Monoclinic GdSc3O6 from first principles

GdSc3O6 was modelled from InGa3O6 (Cm; itself made from Ga2O3 by substitution) by replacing Ga by Sc, then replacing In by Gd.

Method
Structure relaxed by PBE in the program VASP. Relaxed separately: the machine-learned potential MACE-MPA-0.

Computing times, on virtual CPUs of a shared server
Method | k-points | One run
PBE (VASP) | 7×4×7 | 14 min on 16 CPUs
MACE-MPA-0 | n/a | under 1 s on 1 CPU
One run is the wall time to compute the 10-atom cell from scratch, at fixed geometry with those k-points, plus any analysis of its bands, orbitals and charges, which differs between methods.

PBE: Without U the 4f levels lie too near the Fermi level. The spins were started parallel, and another order may lie lower.

Properties
Band gap (eV): PBE gives 3.62
Formation energy (eV/atom): PBE gives −3.407, MACE-MPA-0 gives −3.554
Spin moment per atom (μB): PBE gives 0.70
Volume per atom (Å³): PBE gives 14.38, MACE-MPA-0 gives 14.33
Bulk modulus (GPa): MACE-MPA-0 gives 111

In PBE the valence edge is mainly O p and Gd f; the conduction edge is mainly Gd f.

Stability
At 0 K, MACE-MPA-0 finds no imaginary vibration in a supercell of 20 atoms.

Structure
The crystal is monoclinic (Cm). Its primitive cell in fractional coordinates:
a, b, c = 3.414, 6.395, 6.982 Å; α, β, γ = 102.9°, 104.15°, 90°
O 0.4931 0.2604 0.9861
O 0.5178 0.7512 0.0356
O 0.169 0.5539 0.338
O 0.8207 0.4168 0.6415
O 0.8393 0.906 0.6787
O 0.153 0.1153 0.3059
Sc 0.6537 0.3108 0.3074
Sc 0.0959 0.7978 0.1919
Sc 0.9135 0.2096 0.8271
Gd 0.344 0.6782 0.6879

Gd has 6 O at 2.25 to 2.36 Å.